Relaxed structures: Y2RhSn

Films of Y2RhSn were cut with (010) or (100) faces. Each has the bulk's composition, and bare surfaces. Indices refer to the conventional cell of the ordered crystal (P21/m). The in-plane lattice was held at the bulk's, and all atoms relaxed.

The (100) surface of Y2RhSn (P21/m), 11.6 Å film, relaxed in r2SCAN:
16
Lattice="3.9026 0 0 0 8.7009 0 0 0 23.1774" pbc="T T F"
Sn 2.927 1.216 6.441
Y 2.927 6.827 7.259
Y 0.976 3.443 7.663
Rh 0.976 8.6 7.975
Rh 2.927 4.613 9.242
Y 2.927 0.941 9.711
Y 0.976 6.456 10.17
Sn 0.976 3.283 10.813
Sn 2.927 7.839 12.364
Y 2.927 4.665 13.007
Y 0.976 1.48 13.466
Rh 0.976 6.509 13.935
Rh 2.927 2.522 15.202
Y 2.927 7.679 15.514
Y 0.976 4.295 15.918
Sn 0.976 1.205 16.737

The (100) surface of Y2RhSn (P21/m), 11.6 Å film, relaxed in PBEsol:
16
Lattice="3.8539 0 0 0 8.5754 0 0 0 23.1774" pbc="T T F"
Sn 2.89 1.168 6.468
Y 2.89 6.658 7.292
Y 0.963 3.369 7.709
Rh 0.963 8.437 7.99
Rh 2.89 4.529 9.29
Y 2.89 0.915 9.72
Y 0.963 6.372 10.204
Sn 0.963 3.202 10.83
Sn 2.89 7.759 12.347
Y 2.89 4.59 12.973
Y 0.963 1.471 13.458
Rh 0.963 6.432 13.887
Rh 2.89 2.524 15.188
Y 2.89 7.592 15.468
Y 0.963 4.303 15.885
Sn 0.963 1.218 16.71
